Crystal record: TiWPt2Si4 (P2/m)

This crystal was built from TiWNi2Si4 (Pm; itself made from TiSi by substitution) by replacing Ni by Pt.

We optimised the atoms and lattice with plane-wave r2SCAN in VASP, keeping the symmetry. For comparison we relaxed it with PBEsol (VASP) and the machine-learned potential PET-OMat-S.

Computing times, on virtual CPUs of a shared Intel Xeon server
Method | k-points | One run
r2SCAN (VASP) | 8×11×5 | not given
r2SCAN (GPAW) | 8×11×5 | 5.3 min on 8 CPUs
PBEsol (VASP) | 8×11×5 | not given
mBEEF (VASP) | 8×11×5 | not given
LAK (VASP) | 8×11×5 | not given
PET-OMat-S | n/a | under 1 s on 1 CPU
One run is the wall time to compute the 8-atom cell from scratch, at fixed geometry with those k-points, plus any analysis of its bands, orbitals and charges, which differs between methods.

The density of states is a broadened average over interpolated bands, and can be 20% or more from the value at the Fermi level itself.

The crystal is monoclinic (P2/m). Its primitive cell in POSCAR format:
TiWPt2Si4
1.0
4.9358 0 -0.0145
0 3.3954 0
-0.025 0 7.0606
Si Ti Pt W
4 1 2 1
Direct
0.8981 0.5 0.5034
0.3713 0 0.5003
0.1287 0 0.9997
0.6019 0.5 0.9966
0.75 0 0.25
0.25 0.5 0.75
0.25 0.5 0.25
0.75 0 0.75

Formation energy (eV/atom): r2SCAN gives −0.408, PBEsol gives −0.499, PET-OMat-S gives −0.407
Volume per atom (Å³): r2SCAN gives 14.79, PBEsol gives 14.53, PET-OMat-S gives 15.01
Bulk modulus (GPa): PET-OMat-S gives 165
Density of states at E_F (states/eV per atom): r2SCAN gives 0.38, PBEsol gives 0.40

It has no band gap in r2SCAN.

At 0 K, PET-OMat-S finds no imaginary vibration in a supercell of 64 atoms.